Relaxed structures: La2ScPt3Si4

One point defect at a time was put into La2ScPt3Si4: Pt-on-Si antisite (site 2 of 3); Pt interstitial. The perfect cell has 30 atoms. Its lattice was held, and the atoms relaxed.

A neutral Pt-on-Si antisite (site 2 of 3) in La2ScPt3Si4 (P-4m2), 30-atom cell, relaxed in r2SCAN:
{"group": "C222", "cell": {"a": 6.03, "b": 18.089, "c": 10.581}, "sites": [["La", "4k", 0.25, 0.25, 0.7414], ["La", "8l", 0.2436, 0.0833, 0.2635], ["Pt", "2b", 0, 0.5, 0], ["Pt", "2d", 0, 0, 0.5], ["Pt", "4g", 0, 0.1657, 0], ["Pt", "4k", 0.25, 0.25, 0.386], ["Pt", "8l", 0.226, 0.4103, 0.6201], ["Sc", "2a", 0, 0, 0], ["Sc", "4g", 0, 0.3317, 0], ["Si", "2c", 0, 0.5, 0.5], ["Si", "4h", 0, 0.1627, 0.5], ["Si", "4h", 0, 0.3275, 0.5], ["Si", "4k", 0.25, 0.25, 0.1521], ["Si", "8l", 0.2451, 0.4175, 0.851]]}

A neutral Pt-on-Si antisite (site 2 of 3) in La2ScPt3Si4 (P-4m2), 30-atom cell, relaxed in PBEsol:
{"group": "C222", "cell": {"a": 5.986, "b": 17.958, "c": 10.48}, "sites": [["La", "4k", 0.25, 0.25, 0.7414], ["La", "8l", 0.243, 0.0831, 0.2629], ["Pt", "2b", 0, 0.5, 0], ["Pt", "2d", 0, 0, 0.5], ["Pt", "4g", 0, 0.1658, 0], ["Pt", "4k", 0.25, 0.25, 0.3854], ["Pt", "8l", 0.2261, 0.4107, 0.6219], ["Sc", "2a", 0, 0, 0], ["Sc", "4g", 0, 0.3314, 0], ["Si", "2c", 0, 0.5, 0.5], ["Si", "4h", 0, 0.1621, 0.5], ["Si", "4h", 0, 0.328, 0.5], ["Si", "4k", 0.25, 0.25, 0.152], ["Si", "8l", 0.2453, 0.4175, 0.8519]]}

A neutral Pt interstitial in La2ScPt3Si4 (P-4m2), 30-atom cell, relaxed in r2SCAN:
{"group": "C222", "cell": {"a": 6.03, "b": 18.089, "c": 10.581}, "sites": [["La", "4k", 0.25, 0.25, 0.7585], ["La", "8l", 0.2474, 0.4133, 0.2196], ["Pt", "4h", 0, 0.3353, 0.5], ["Pt", "4i", 0, 0, 0.3823], ["Pt", "4k", 0.25, 0.25, 0.12], ["Pt", "8l", 0.2457, 0.4133, 0.8956], ["Sc", "2c", 0, 0.5, 0.5], ["Sc", "4h", 0, 0.1527, 0.5], ["Si", "2a", 0, 0, 0], ["Si", "2b", 0, 0.5, 0], ["Si", "4g", 0, 0.1712, 0], ["Si", "4g", 0, 0.3266, 0], ["Si", "4k", 0.25, 0.25, 0.3632], ["Si", "8l", 0.2147, 0.4103, 0.6653]]}

A neutral Pt interstitial in La2ScPt3Si4 (P-4m2), 30-atom cell, relaxed in PBEsol:
{"group": "C222", "cell": {"a": 5.986, "b": 17.958, "c": 10.48}, "sites": [["La", "4k", 0.25, 0.25, 0.7591], ["La", "8l", 0.2473, 0.4129, 0.2198], ["Pt", "4h", 0, 0.3346, 0.5], ["Pt", "4i", 0, 0, 0.3816], ["Pt", "4k", 0.25, 0.25, 0.1211], ["Pt", "8l", 0.2465, 0.4137, 0.8942], ["Sc", "2c", 0, 0.5, 0.5], ["Sc", "4h", 0, 0.1522, 0.5], ["Si", "2a", 0, 0, 0], ["Si", "2b", 0, 0.5, 0], ["Si", "4g", 0, 0.171, 0], ["Si", "4g", 0, 0.3272, 0], ["Si", "4k", 0.25, 0.25, 0.3631], ["Si", "8l", 0.2124, 0.4098, 0.6646]]}
